CaNdV2O5 (P4/mmm)

CaNdV2O5 was built from BaNdV2O5 (Pmmm; itself made from BaNdCo2O5 by substitution) by replacing Ba by Ca.

VASP relaxed the cell in PBEsol, with PBE PAW potentials (O, Ca_sv, V_sv, Nd), a 520 eV cutoff, Gaussian smearing of 0.1 eV. That geometry also served for r2SCAN+rVV10 (VASP). A copy was also relaxed with the machine-learned potential PET-OMat-S.

Computing times, on virtual CPUs of a shared AMD EPYC server
Method | k-points | One run
PBEsol (VASP) | 9×9×5 | 3.4 min on 8 CPUs
r2SCAN+rVV10 (VASP) | 9×9×5 | 8.9 min on 4 CPUs
PET-OMat-S | n/a | under 1 s on 1 CPU
One run is the wall time to compute the 9-atom cell from scratch, at fixed geometry with those k-points, plus any analysis of its bands, orbitals and charges, which differs between methods.

A machine-learned potential finds that this structure, once disturbed, distorts and gains at least 23 meV per atom. In a related crystal, the spin moment per atom still moved on a denser k-mesh. PBEsol often misses the gap of magnetic compounds like this one. PBEsol: Without U the 4f levels lie too near the Fermi level. r2SCAN+rVV10: Without U the 4f levels lie too near the Fermi level. The spins were started parallel, and another order may lie lower.

Property | Method and value
Formation energy (eV/atom) | PBEsol gives −2.733
Spin moment per atom (μB) | PBEsol gives 0.38, r2SCAN+rVV10 gives 0.69
Volume per atom (Å³) | PBEsol gives 11.50, PET-OMat-S gives 13.03
Bulk modulus (GPa) | PET-OMat-S gives 129

It has no band gap in PBEsol, and the states at the Fermi level are mainly Nd f and V d.

At 0 K, PET-OMat-S finds it unstable, with imaginary vibration at the zone centre (down to 126i cm⁻¹).

The crystal is tetragonal (P4/mmm). Its primitive cell in extended XYZ format, in Å:
9
Lattice="3.8044 0 0 0 3.8044 0 0 0 7.1525" pbc="T T T"
O 1.902 0 1.625
O 1.902 0 5.527
O 0 1.902 1.625
O 0 1.902 5.527
O 0 0 3.576
V 0 0 1.68
V 0 0 5.472
Ca 1.902 1.902 3.576
Nd 1.902 1.902 0